Relaxed structures: Ga2AsBi

In Ga2AsBi, every Ga atom was replaced by Al or Tl. Each began in the structure of Ga2AsBi, and the atoms and the lattice relaxed within its symmetry.

Al2AsBi (I-42d), relaxed in LDA (CP2K):
{"group": "I-42d", "cell": {"a": 5.951, "c": 11.832}, "sites": [["Al", "8d", 0.2165, 0.75, 0.625], ["As", "4b", 0, 0, 0.5], ["Bi", "4a", 0, 0, 0]]}

Tl2AsBi (I-42d), relaxed in LDA (CP2K):
{"group": "I-42d", "cell": {"a": 6.5, "c": 12.874}, "sites": [["As", "4b", 0, 0, 0.5], ["Bi", "4a", 0, 0, 0], ["Tl", "8d", 0.22, 0.75, 0.625]]}

Al2AsBi (I-42d), held on the lattice of Ga2AsBi, relaxed in r2SCAN (our DFT code):
{"group": "I-42d", "cell": {"a": 6.016, "c": 11.927}, "sites": [["Al", "8d", 0.2149, 0.75, 0.625], ["As", "4b", 0, 0, 0.5], ["Bi", "4a", 0, 0, 0]]}

Al2AsBi (I-42d), held on the lattice of Ga2AsBi, relaxed in PBEsol (our DFT code):
{"group": "I-42d", "cell": {"a": 6.002, "c": 11.891}, "sites": [["Al", "8d", 0.2144, 0.75, 0.625], ["As", "4b", 0, 0, 0.5], ["Bi", "4a", 0, 0, 0]]}

Al2AsBi (I-42d), held on the lattice of Ga2AsBi, relaxed in LDA (CP2K):
{"group": "I-42d", "cell": {"a": 5.943, "c": 11.8}, "sites": [["Al", "8d", 0.2164, 0.75, 0.625], ["As", "4b", 0, 0, 0.5], ["Bi", "4a", 0, 0, 0]]}
